Relaxed structures: SrTiGeO5

One point defect at a time was put into SrTiGeO5: O vacancy (site 3 of 5); O vacancy (site 4 of 5); Sr vacancy. The perfect cell has 32 atoms. Its lattice was held, and the atoms relaxed.

A neutral O vacancy (site 3 of 5) in SrTiGeO5 (P21/c), 32-atom cell, relaxed in PBEsol:
31
Lattice="-6.789 0 -0.0243 2.9147 0 -6.6082 0 -9.0483 0" pbc="T T T"
Ti 1.138 -2.287 -6.602
O -3.717 -1.668 -6.136
O -0.325 -6.21 -6.016
O -1.772 -8.666 -5.92
O 1.616 -4.134 -5.916
Sr -2.845 -3.855 -5.116
O -2.913 -6.283 -4.979
Ge -2.981 -0.524 -5.033
Sr 0.483 -8.339 -4.904
Ge 0.517 -5.102 -4.931
O 0.586 -1.803 -4.841
O -4.029 -8.657 -3.975
O -0.579 -4.093 -3.964
O -2.162 -1.681 -3.889
O 1.328 -6.181 -3.796
Ti -3.581 -6.705 -3.341
Ti -0.491 -2.204 -3.344
O -1.781 -7.386 -2.75
O -3.231 -4.948 -2.646
O 0.084 -0.441 -2.622
Ge -4.491 -3.823 -1.893
O -4.33 -7.351 -1.652
Ge -0.98 -8.475 -1.616
Sr -0.961 -5.239 -1.634
O -0.888 -2.788 -1.64
Sr -4.399 -0.682 -1.615
O -5.384 -4.962 -0.717
O -2.092 -0.415 -0.654
O -3.464 -2.878 -0.582
O -0.11 -7.404 -0.526
Ti -5.028 -6.745 -0.09

A neutral O vacancy (site 4 of 5) in SrTiGeO5 (P21/c), 32-atom cell, spin-polarized, relaxed in PBEsol:
31
Lattice="-6.789 0 -0.0243 2.9147 0 -6.6082 0 -9.0483 0" pbc="T T T"
O -3.72 -1.687 -6.094
O 1.592 -4.129 -5.961
O -1.811 -8.639 -5.927
O -0.493 -6.177 -5.92
Sr 0.488 -8.341 -4.962
Ge 0.489 -5.061 -4.963
Sr -2.906 -3.775 -4.973
O 0.489 -1.727 -4.962
Ge -2.906 -0.588 -4.974
O -4.002 -8.64 -4.021
O 1.473 -6.177 -4.007
O -0.615 -4.129 -3.964
O -2.092 -1.687 -3.855
Ti -0.24 -2.239 -3.305
Ti -3.655 -6.828 -3.244
O -1.768 -7.334 -2.809
O -5.183 -2.879 -2.795
O -3.258 -4.954 -2.667
O 0.146 -0.376 -2.619
Ge -0.969 -8.443 -1.659
O -4.36 -7.4 -1.669
Sr -0.97 -5.185 -1.658
Ge -4.363 -3.965 -1.669
O -0.97 -2.771 -1.658
Sr -4.364 -0.775 -1.669
O -5.47 -4.955 -0.672
O -2.084 -0.375 -0.697
O -0.168 -7.334 -0.51
O -3.544 -2.879 -0.543
Ti -5.071 -6.828 -0.099
Ti -1.697 -2.239 -0.013

A neutral Sr vacancy in SrTiGeO5 (P21/c), 32-atom cell, spin-polarized, relaxed in PBEsol:
31
Lattice="-6.789 0 -0.0243 2.9147 0 -6.6082 0 -9.0483 0" pbc="T T T"
O 1.57 -4.13 -5.988
O -1.861 -8.606 -5.947
O -0.523 -6.171 -5.887
O -3.968 -1.709 -5.853
O -2.861 -6.222 -4.982
Sr -2.857 -3.803 -5.012
Ge -2.922 -0.573 -4.991
Sr 0.447 -8.347 -4.934
Ge 0.5 -5.043 -4.948
O 0.449 -1.735 -4.95
O -3.982 -8.588 -4.051
O -1.848 -1.672 -4.101
O 1.485 -6.195 -4.013
O -0.56 -4.123 -3.904
Ti -3.599 -6.89 -3.265
Ti -0.055 -2.227 -3.164
O -1.762 -7.362 -2.787
O -5.162 -2.894 -2.813
O -3.235 -4.925 -2.636
O 0.115 -0.395 -2.626
Ge -0.987 -8.497 -1.655
O -4.306 -7.276 -1.659
Sr -0.982 -5.2 -1.661
Ge -4.353 -3.969 -1.671
O -1.009 -2.746 -1.663
O -5.497 -4.948 -0.758
O -0.168 -7.342 -0.566
O -2.054 -0.389 -0.639
O -3.567 -2.955 -0.459
Ti -5.146 -6.9 -0.111
Ti -1.87 -2.233 -0.12
